Relaxed structures: HfS2

Shear strain was applied to HfS2 between [1-100] and [0001]. The strain is the decrease of the right angle between them, in hundredths of a radian. Only the atoms relaxed in the strained cells.

HfS2 (P-3m1), +1.12% shear strain between [1-100] and [0001], relaxed in PBE+D3(BJ) (VASP):
{"group": "C2/m", "cell": {"a": 6.233, "b": 3.598, "c": 5.756, "beta": 90.64}, "sites": [["Hf", "2a", 0, 0, 0], ["S", "4i", 0.1691, 0.5, 0.2526]]}

HfS2 (P-3m1), +1.12% shear strain between [1-100] and [0001], relaxed in LDA (SIESTA):
{"group": "C2/m", "cell": {"a": 6.138, "b": 3.544, "c": 5.595, "beta": 90.64}, "sites": [["Hf", "2a", 0, 0, 0], ["S", "4i", 0.1692, 0.5, 0.2589]]}

HfS2 (P-3m1), +2.25% shear strain between [1-100] and [0001], relaxed in LDA (SIESTA):
{"group": "C2/m", "cell": {"a": 6.139, "b": 3.544, "c": 5.595, "beta": 91.29}, "sites": [["Hf", "2a", 0, 0, 0], ["S", "4i", 0.1717, 0.5, 0.2589]]}

HfS2 (P-3m1), +3.38% shear strain between [1-100] and [0001], relaxed in PBE+D3(BJ) (VASP):
{"group": "C2/m", "cell": {"a": 6.233, "b": 3.598, "c": 5.756, "beta": 91.94}, "sites": [["Hf", "2a", 0, 0, 0], ["S", "4i", 0.1742, 0.5, 0.2526]]}

HfS2 (P-3m1), +3.38% shear strain between [1-100] and [0001], relaxed in LDA (SIESTA):
{"group": "C2/m", "cell": {"a": 6.139, "b": 3.544, "c": 5.596, "beta": 91.94}, "sites": [["Hf", "2a", 0, 0, 0], ["S", "4i", 0.1742, 0.5, 0.2588]]}
